Relaxed structures: Mg7Au

One point defect at a time was put into Mg7Au: Au-on-Mg antisite (next to 2 Au and 10 Mg); N interstitial; O interstitial. The perfect cell has 64 atoms. Its lattice was held, and the atoms relaxed.

Mg7Au (Fm-3m), relaxed in r2SCAN (our DFT code):
{"group": "Fm-3m", "cell": {"a": 8.722}, "sites": [["Au", "4b", 0, 0, 0.5], ["Mg", "4a", 0, 0, 0], ["Mg", "24d", 0, 0.25, 0.25]]}

Mg7Au (Fm-3m), relaxed in PBEsol (our DFT code):
{"group": "Fm-3m", "cell": {"a": 8.706}, "sites": [["Au", "4b", 0, 0, 0.5], ["Mg", "4a", 0, 0, 0], ["Mg", "24d", 0, 0.25, 0.25]]}

Mg7Au (Fm-3m), relaxed in LDA (VASP):
{"group": "Fm-3m", "cell": {"a": 8.597}, "sites": [["Au", "4b", 0, 0, 0.5], ["Mg", "4a", 0, 0, 0], ["Mg", "24d", 0, 0.25, 0.25]]}

Mg7Au (Fm-3m), relaxed in r2SCAN+D3(BJ)-ATM (our DFT code):
{"group": "Fm-3m", "cell": {"a": 8.669}, "sites": [["Au", "4b", 0, 0, 0.5], ["Mg", "4a", 0, 0, 0], ["Mg", "24d", 0, 0.25, 0.25]]}

A neutral Au-on-Mg antisite (next to 2 Au and 10 Mg) in Mg7Au (Fm-3m), 64-atom cell, relaxed in r2SCAN (our DFT code):
{"group": "Immm", "cell": {"a": 12.335, "b": 12.335, "c": 17.445}, "sites": [["Au", "2b", 0, 0.5, 0.5], ["Au", "4g", 0, 0.2496, 0], ["Au", "4h", 0, 0.2291, 0.5], ["Au", "8m", 0.2472, 0.5, 0.2517], ["Mg", "2a", 0, 0, 0], ["Mg", "2c", 0, 0, 0.5], ["Mg", "2d", 0, 0.5, 0], ["Mg", "4e", 0.2481, 0.5, 0.5], ["Mg", "4f", 0.248, 0.5, 0], ["Mg", "4i", 0, 0, 0.2504], ["Mg", "4j", 0, 0.5, 0.2538], ["Mg", "8k", 0.25, 0.25, 0.25], ["Mg", "8l", 0, 0.2519, 0.2525], ["Mg", "8n", 0.241, 0.2532, 0], ["Mg", "16o", 0.1199, 0.3747, 0.3853], ["Mg", "16o", 0.1239, 0.3763, 0.1274], ["Mg", "16o", 0.1263, 0.1244, 0.3751], ["Mg", "16o", 0.1264, 0.1248, 0.1261]]}

A neutral Au-on-Mg antisite (next to 2 Au and 10 Mg) in Mg7Au (Fm-3m), 64-atom cell, relaxed in PBEsol (our DFT code):
{"group": "Immm", "cell": {"a": 12.313, "b": 12.313, "c": 17.413}, "sites": [["Au", "2b", 0, 0.5, 0.5], ["Au", "4g", 0, 0.2494, 0], ["Au", "4h", 0, 0.2303, 0.5], ["Au", "8m", 0.2469, 0.5, 0.2521], ["Mg", "2a", 0, 0, 0], ["Mg", "2c", 0, 0, 0.5], ["Mg", "2d", 0, 0.5, 0], ["Mg", "4e", 0.2487, 0.5, 0.5], ["Mg", "4f", 0.2478, 0.5, 0], ["Mg", "4i", 0, 0, 0.2507], ["Mg", "4j", 0, 0.5, 0.2545], ["Mg", "8k", 0.25, 0.25, 0.25], ["Mg", "8l", 0, 0.252, 0.2528], ["Mg", "8n", 0.2402, 0.2531, 0], ["Mg", "16o", 0.1198, 0.3744, 0.3858], ["Mg", "16o", 0.1237, 0.3764, 0.1277], ["Mg", "16o", 0.1264, 0.1244, 0.3753], ["Mg", "16o", 0.1265, 0.1247, 0.1264]]}

A neutral Au-on-Mg antisite (next to 2 Au and 10 Mg) in Mg7Au (Fm-3m), 64-atom cell, relaxed in r2SCAN+D3(BJ)-ATM (our DFT code):
{"group": "Immm", "cell": {"a": 12.26, "b": 12.26, "c": 17.338}, "sites": [["Au", "2b", 0, 0.5, 0.5], ["Au", "4g", 0, 0.2499, 0], ["Au", "4h", 0, 0.2304, 0.5], ["Au", "8m", 0.2473, 0.5, 0.252], ["Mg", "2a", 0, 0, 0], ["Mg", "2c", 0, 0, 0.5], ["Mg", "2d", 0, 0.5, 0], ["Mg", "4e", 0.2474, 0.5, 0.5], ["Mg", "4f", 0.2483, 0.5, 0], ["Mg", "4i", 0, 0, 0.25], ["Mg", "4j", 0, 0.5, 0.2533], ["Mg", "8k", 0.25, 0.25, 0.25], ["Mg", "8l", 0, 0.2518, 0.2522], ["Mg", "8n", 0.2425, 0.2532, 0], ["Mg", "16o", 0.1201, 0.3749, 0.3844], ["Mg", "16o", 0.124, 0.3762, 0.1271], ["Mg", "16o", 0.1262, 0.1243, 0.3748], ["Mg", "16o", 0.1264, 0.125, 0.1257]]}

A neutral N interstitial in Mg7Au (Fm-3m), 64-atom cell, relaxed in r2SCAN (our DFT code) (doubtful: the cell's symmetry or starting geometry may have kept it from a lower structure):
{"group": "I4mm", "cell": {"a": 12.335, "c": 17.445}, "sites": [["Au", "2a", 0, 0, 0.1687], ["Au", "2a", 0, 0, 0.6811], ["Au", "4b", 0, 0.5, 0.2594], ["Au", "8c", 0.2409, 0.2409, 0.4891], ["Mg", "2a", 0, 0, 0.0092], ["Mg", "2a", 0, 0, 0.5182], ["Mg", "4b", 0, 0.5, 0.0011], ["Mg", "8c", 0.119, 0.119, 0.3881], ["Mg", "8c", 0.1306, 0.1306, 0.8942], ["Mg", "8c", 0.1427, 0.1427, 0.6147], ["Mg", "8c", 0.1453, 0.1453, 0.1052], ["Mg", "8c", 0.2478, 0.2478, 0.2544], ["Mg", "8d", 0, 0.2051, 0.2424], ["Mg", "8d", 0, 0.207, 0.7527], ["Mg", "8d", 0, 0.2689, 0.5053], ["Mg", "8d", 0, 0.2702, 0.001], ["Mg", "16e", 0.1165, 0.3824, 0.6443], ["Mg", "16e", 0.1212, 0.3734, 0.3665], ["N", "2a", 0, 0, 0.4023]]}

A neutral N interstitial in Mg7Au (Fm-3m), 64-atom cell, relaxed in PBEsol (our DFT code) (doubtful: the cell's symmetry or starting geometry may have kept it from a lower structure):
{"group": "I4mm", "cell": {"a": 12.313, "c": 17.413}, "sites": [["Au", "2a", 0, 0, 0.1679], ["Au", "2a", 0, 0, 0.6811], ["Au", "4b", 0, 0.5, 0.2598], ["Au", "8c", 0.2417, 0.2417, 0.4885], ["Mg", "2a", 0, 0, 0.0091], ["Mg", "2a", 0, 0, 0.519], ["Mg", "4b", 0, 0.5, 0.0013], ["Mg", "8c", 0.1195, 0.1195, 0.3878], ["Mg", "8c", 0.13, 0.13, 0.8934], ["Mg", "8c", 0.1432, 0.1432, 0.6145], ["Mg", "8c", 0.1458, 0.1458, 0.1053], ["Mg", "8c", 0.2478, 0.2478, 0.2545], ["Mg", "8d", 0, 0.204, 0.2428], ["Mg", "8d", 0, 0.2069, 0.7526], ["Mg", "8d", 0, 0.2684, 0.5051], ["Mg", "8d", 0, 0.2699, 0.0009], ["Mg", "16e", 0.1167, 0.3825, 0.6447], ["Mg", "16e", 0.1213, 0.3734, 0.3667], ["N", "2a", 0, 0, 0.4025]]}

A neutral N interstitial in Mg7Au (Fm-3m), 64-atom cell, relaxed in r2SCAN+D3(BJ)-ATM (our DFT code) (doubtful: the cell's symmetry or starting geometry may have kept it from a lower structure):
{"group": "I4mm", "cell": {"a": 12.26, "c": 17.338}, "sites": [["Au", "2a", 0, 0, 0.1712], ["Au", "2a", 0, 0, 0.6855], ["Au", "4b", 0, 0.5, 0.2586], ["Au", "8c", 0.2413, 0.2413, 0.4901], ["Mg", "2a", 0, 0, 0.0092], ["Mg", "2a", 0, 0, 0.518], ["Mg", "4b", 0, 0.5, 0.0007], ["Mg", "8c", 0.1194, 0.1194, 0.3875], ["Mg", "8c", 0.1302, 0.1302, 0.8934], ["Mg", "8c", 0.1415, 0.1415, 0.6156], ["Mg", "8c", 0.1445, 0.1445, 0.106], ["Mg", "8c", 0.2478, 0.2478, 0.2541], ["Mg", "8d", 0, 0.2079, 0.243], ["Mg", "8d", 0, 0.2109, 0.753], ["Mg", "8d", 0, 0.2679, 0.5051], ["Mg", "8d", 0, 0.2693, 0.0008], ["Mg", "16e", 0.1169, 0.3821, 0.6427], ["Mg", "16e", 0.1213, 0.3732, 0.3668], ["N", "2a", 0, 0, 0.4015]]}

A neutral O interstitial in Mg7Au (Fm-3m), 64-atom cell, relaxed in r2SCAN (our DFT code):
{"group": "F-43m", "cell": {"a": 17.445}, "sites": [["Au", "16e", 0.1234, 0.1234, 0.6234], ["Au", "16e", 0.1243, 0.1243, 0.1243], ["Mg", "16e", 0.125, 0.125, 0.375], ["Mg", "16e", 0.1269, 0.1269, 0.8731], ["Mg", "24f", 0, 0, 0.1233], ["Mg", "24f", 0, 0, 0.3749], ["Mg", "24g", 0.1252, 0.25, 0.75], ["Mg", "24g", 0.1254, 0.25, 0.25], ["Mg", "96i", 0.0001, 0.1246, 0.249], ["O", "4a", 0, 0, 0]]}

A neutral O interstitial in Mg7Au (Fm-3m), 64-atom cell, relaxed in PBEsol (our DFT code):
{"group": "F-43m", "cell": {"a": 17.413}, "sites": [["Au", "16e", 0.1235, 0.1235, 0.6235], ["Au", "16e", 0.1244, 0.1244, 0.1244], ["Mg", "16e", 0.1249, 0.1249, 0.3751], ["Mg", "16e", 0.1268, 0.1268, 0.8732], ["Mg", "24f", 0, 0, 0.1239], ["Mg", "24f", 0, 0, 0.3749], ["Mg", "24g", 0.1251, 0.25, 0.75], ["Mg", "24g", 0.1255, 0.25, 0.25], ["Mg", "96i", 0.0001, 0.1246, 0.2491], ["O", "4a", 0, 0, 0]]}

A neutral O interstitial in Mg7Au (Fm-3m), 64-atom cell, relaxed in LDA (VASP):
{"group": "F-43m", "cell": {"a": 17.194}, "sites": [["Au", "16e", 0.1234, 0.1234, 0.6234], ["Au", "16e", 0.1246, 0.1246, 0.1246], ["Mg", "16e", 0.1249, 0.1249, 0.3751], ["Mg", "16e", 0.1268, 0.1268, 0.8732], ["Mg", "24f", 0, 0, 0.1239], ["Mg", "24f", 0, 0, 0.3749], ["Mg", "24g", 0.1251, 0.25, 0.75], ["Mg", "24g", 0.1254, 0.25, 0.25], ["Mg", "96i", 0.0001, 0.1247, 0.2491], ["O", "4a", 0, 0, 0]]}

A neutral O interstitial in Mg7Au (Fm-3m), 64-atom cell, relaxed in r2SCAN+D3(BJ)-ATM (our DFT code):
{"group": "F-43m", "cell": {"a": 17.338}, "sites": [["Au", "16e", 0.1236, 0.1236, 0.6236], ["Au", "16e", 0.1244, 0.1244, 0.1244], ["Mg", "16e", 0.125, 0.125, 0.375], ["Mg", "16e", 0.1268, 0.1268, 0.8732], ["Mg", "24f", 0, 0, 0.1236], ["Mg", "24f", 0, 0, 0.3749], ["Mg", "24g", 0.1253, 0.25, 0.75], ["Mg", "24g", 0.1254, 0.25, 0.25], ["Mg", "96i", 0.0001, 0.1246, 0.2491], ["O", "4a", 0, 0, 0]]}
